Relaxed structures: NbCrN2

A uniaxial stress strained NbCrN2 along [001]. Positive strain is tensile. Indices refer to the conventional cell of the ordered crystal (Pmm2). On the hexagonal axes of the simpler crystal in which Nb and Cr aren't told apart, [001] is of the type <10-10>. The atoms and the rest of the lattice relaxed, so that the only stress is the imposed one.

NbCrN2 (Pmm2), relaxed in PBEsol (VASP):
{"group": "Pmm2", "cell": {"a": 2.734, "b": 2.808, "c": 4.838}, "sites": [["Cr", "1d", 0.5, 0.5, 0.5023], ["N", "1a", 0, 0, 0.6537], ["N", "1b", 0, 0.5, 0.1794], ["Nb", "1c", 0.5, 0, 0.998]]}

NbCrN2 (Pmm2), -1.2% uniaxial strain along [001], relaxed in PBEsol (VASP):
{"group": "Pmm2", "cell": {"a": 2.739, "b": 2.816, "c": 4.78}, "sites": [["Cr", "1d", 0.5, 0.5, 0.5024], ["N", "1a", 0, 0, 0.6534], ["N", "1b", 0, 0.5, 0.1791], ["Nb", "1c", 0.5, 0, 0.9984]]}

NbCrN2 (Pmm2), +1.2% uniaxial strain along [001], relaxed in PBEsol (VASP):
{"group": "Pmm2", "cell": {"a": 2.729, "b": 2.8, "c": 4.896}, "sites": [["Cr", "1d", 0.5, 0.5, 0.5022], ["N", "1a", 0, 0, 0.6539], ["N", "1b", 0, 0.5, 0.1797], ["Nb", "1c", 0.5, 0, 0.9976]]}

NbCrN2 (Pmm2), +2.4% uniaxial strain along [001], relaxed in PBEsol (VASP):
{"group": "Pmm2", "cell": {"a": 2.724, "b": 2.793, "c": 4.954}, "sites": [["Cr", "1d", 0.5, 0.5, 0.5022], ["N", "1a", 0, 0, 0.6541], ["N", "1b", 0, 0.5, 0.1798], ["Nb", "1c", 0.5, 0, 0.9973]]}

NbCrN2 (Pmm2), +2.4% uniaxial strain along [001], other dimensions held, relaxed in PBEsol (VASP):
{"group": "Pmm2", "cell": {"a": 2.734, "b": 2.808, "c": 4.954}, "sites": [["Cr", "1d", 0.5, 0.5, 0.5024], ["N", "1a", 0, 0, 0.6544], ["N", "1b", 0, 0.5, 0.1791], ["Nb", "1c", 0.5, 0, 0.9975]]}
